Relaxed structures: Cs2Li3I5

In Cs2Li3I5, a fraction x of the Cs atoms was replaced by Rb. Every composition used one cell of 10 atoms with 2 of these sites, and the atoms and the lattice relaxed.

CsRbLi3I5 (Cm), relaxed in r2SCAN:
{"group": "Cm", "cell": {"a": 16.419, "b": 4.69, "c": 11.021, "beta": 115.87}, "sites": [["Cs", "2a", 0.1806, 0, 0.7244], ["I", "2a", 0.1048, 0.5, 0.9421], ["I", "2a", 0.1478, 0, 0.3067], ["I", "2a", 0.3609, 0.5, 0.7036], ["I", "2a", 0.3966, 0, 0.0649], ["I", "2a", 0.4911, 0, 0.4912], ["Li", "2a", 0.0545, 0.5, 0.2963], ["Li", "2a", 0.4489, 0, 0.7067], ["Li", "2a", 0.4996, 0.5, 0.0004], ["Rb", "2a", 0.3152, 0.5, 0.2638]]}

Rb2Li3I5 (C2/m), relaxed in r2SCAN:
{"group": "C2/m", "cell": {"a": 16.041, "b": 4.653, "c": 11.036, "beta": 116.51}, "sites": [["I", "2d", 0, 0.5, 0.5], ["I", "4i", 0.1052, 0.5, 0.9366], ["I", "4i", 0.1499, 0, 0.3011], ["Li", "2a", 0, 0, 0], ["Li", "4i", 0.0573, 0.5, 0.2985], ["Rb", "4i", 0.1806, 0, 0.735]]}
